Relaxed structures: MgV2O6

One point defect at a time was put into MgV2O6: O vacancy (3-fold site); Mg-on-V antisite. The perfect cell has 27 atoms. Its lattice was held, and the atoms relaxed.

A neutral O vacancy (3-fold site) in MgV2O6 (C2/m), 27-atom cell, spin-polarized, relaxed in r2SCAN (VASP):
26
Lattice="1.4785 0 -6.8565 4.8581 -5.1705 0.348 -4.8581 -5.1705 -0.348" pbc="T T T"
O -0.7 -6.896 -6.226
O -0.7 -3.445 -6.226
O 3.964 -5.171 -5.928
V -1.05 -5.171 -5.661
V 3.639 -6.911 -5.398
V 3.639 -3.43 -5.398
O -2.614 -5.171 -5.204
O 2.104 -6.941 -4.829
O 2.104 -3.4 -4.829
O -0.203 -8.709 -4.401
O -0.203 -1.632 -4.401
O -0.073 -5.171 -4.256
Mg -4.079 -5.171 -3.803
Mg 0.627 -7.125 -3.488
Mg 0.627 -3.216 -3.488
O 1.71 -8.669 -2.545
O 1.71 -1.672 -2.545
O -0.63 -6.911 -1.955
O -0.63 -3.43 -1.955
O 4.171 -5.171 -1.799
V -2.209 -6.89 -1.484
V -2.209 -3.451 -1.484
V 2.727 -5.171 -1.009
O -2.579 -5.171 -0.885
O 2.145 -6.947 -0.613
O 2.145 -3.395 -0.613

A neutral O vacancy (3-fold site) in MgV2O6 (C2/m), 27-atom cell, spin-polarized, relaxed in PBEsol (VASP):
26
Lattice="1.4837 0 -6.8411 4.9229 -5.1913 0.3575 -4.9229 -5.1913 -0.3575" pbc="T T T"
O -0.77 -6.938 -6.236
O -0.77 -3.444 -6.236
O 4.049 -5.191 -5.912
V -1.063 -5.191 -5.662
V 3.703 -6.93 -5.37
V 3.703 -3.452 -5.37
O -2.603 -5.191 -5.134
O 2.193 -6.933 -4.737
O 2.193 -3.449 -4.737
O -0.144 -8.737 -4.433
O -0.144 -1.645 -4.433
O -0.028 -5.191 -4.302
Mg -4.132 -5.191 -3.783
Mg 0.648 -7.157 -3.467
Mg 0.648 -3.225 -3.467
O 1.645 -8.718 -2.476
O 1.645 -1.664 -2.476
O -0.704 -6.944 -2.013
O -0.704 -3.438 -2.013
O 4.071 -5.191 -1.929
V -2.259 -6.925 -1.47
V -2.259 -3.458 -1.47
V 2.735 -5.191 -0.986
O -2.573 -5.191 -0.867
O 2.169 -6.94 -0.626
O 2.169 -3.442 -0.626
